Relaxed structures: LiBr

In LiBr, every Br atom was replaced by Cl or I. Each began in the structure of LiBr, and the atoms and the lattice relaxed within its symmetry.

LiCl (Fm-3m), relaxed in PBE+D3(BJ) (VASP):
{"group": "Fm-3m", "cell": {"a": 5.037}, "sites": [["Cl", "4b", 0, 0, 0.5], ["Li", "4a", 0, 0, 0]]}

LiI (Fm-3m), relaxed in PBE+D3(BJ) (VASP):
{"group": "Fm-3m", "cell": {"a": 5.862}, "sites": [["I", "4b", 0, 0, 0.5], ["Li", "4a", 0, 0, 0]]}

LiI (Fm-3m), relaxed in r2SCAN+rVV10 (VASP):
{"group": "Fm-3m", "cell": {"a": 5.971}, "sites": [["I", "4b", 0, 0, 0.5], ["Li", "4a", 0, 0, 0]]}

LiCl (Fm-3m), held on the lattice of LiBr, relaxed in PBEsol (Quantum ESPRESSO):
{"group": "Fm-3m", "cell": {"a": 5.411}, "sites": [["Cl", "4b", 0, 0, 0.5], ["Li", "4a", 0, 0, 0]]}

LiCl (Fm-3m), held on the lattice of LiBr, relaxed in PBE+D3(BJ) (VASP):
{"group": "Fm-3m", "cell": {"a": 5.38}, "sites": [["Cl", "4b", 0, 0, 0.5], ["Li", "4a", 0, 0, 0]]}

LiCl (Fm-3m), held on the lattice of LiBr, relaxed in r2SCAN+rVV10 (VASP):
{"group": "Fm-3m", "cell": {"a": 5.439}, "sites": [["Cl", "4b", 0, 0, 0.5], ["Li", "4a", 0, 0, 0]]}
